Monoclinic GaLuO3 from first principles

This crystal was modelled from GaAlO3 (P2/m; itself made from Al2O3 by substitution) by replacing Al by Lu.

Method
The geometry is from PBEsol (VASP, 520 eV cutoff) under symmetry constraints. Single-point runs followed with the hybrid HSE06 (VASP). Values from the machine-learned potential SevenNet-0+D3(BJ) follow a separate relaxation.

Computing times, on virtual CPUs of a shared Intel Xeon server
Method | k-points | One run
PBEsol (VASP) | 5×8×3 | 4.6 min on 2 CPUs
r2SCAN (VASP) | 5×8×3 | 4.4 min on 4 CPUs
SCAN0 (VASP) | 3×5×2 | 9.9 min on 16 CPUs
HSE06 (VASP) | 3×5×2 | 15 min on 16 CPUs
SevenNet-0+D3(BJ) | n/a | under 1 s on 1 CPU
One run is the wall time to compute the 10-atom cell from scratch, at fixed geometry with those k-points, plus any analysis of its bands, orbitals and charges, which differs between methods. Semilocal runs correct the energies, forces and stresses of HSE06 (VASP) for a coarse k-mesh, and a single run's time leaves them out.

A machine-learned potential finds that this structure, once disturbed, distorts and gains at least 121 meV per atom. The HSE06 k-mesh is coarse, which can put its gap about 0.05 eV off.

Structure
data_GaLuO3
_symmetry_space_group_name_H-M 'P2/m'
_symmetry_Int_Tables_number 10
_cell_length_a 5.297
_cell_length_b 3.35
_cell_length_c 10.62
_cell_angle_alpha 90
_cell_angle_beta 91.62
_cell_angle_gamma 90
loop_
_atom_site_label
_atom_site_fract_x
_atom_site_fract_y
_atom_site_fract_z
O1 0.1949 0.5 0.218
O2 0 0 0
O3 0.251 0 0.7445
O4 0.5 0.5 0.5
Lu1 0.5536 0.5 0.3154
Ga1 0.043 0 0.1636

Properties
Property | Method and value
Band gap (eV) | PBEsol gives 1.78, HSE06 gives 3.38
Formation energy (eV/atom) | PBEsol gives −2.461, SevenNet-0+D3(BJ) gives −2.535
Volume per atom (Å³) | PBEsol gives 18.84, SevenNet-0+D3(BJ) gives 17.67
Harmonic-mean electron mass (m_e) | PBEsol gives 0.437, HSE06 gives 0.440

In PBEsol the valence edge is mainly O p; the conduction edge is mainly Ga s and O s. SCAN0 typically makes a semiconductor's gap 0.7 eV too wide. The hybrid SCAN0 in the program VASP disagrees on the band gap, giving 4.32 eV.

Stability
At 0 K, SevenNet-0+D3(BJ) finds it unstable against strain.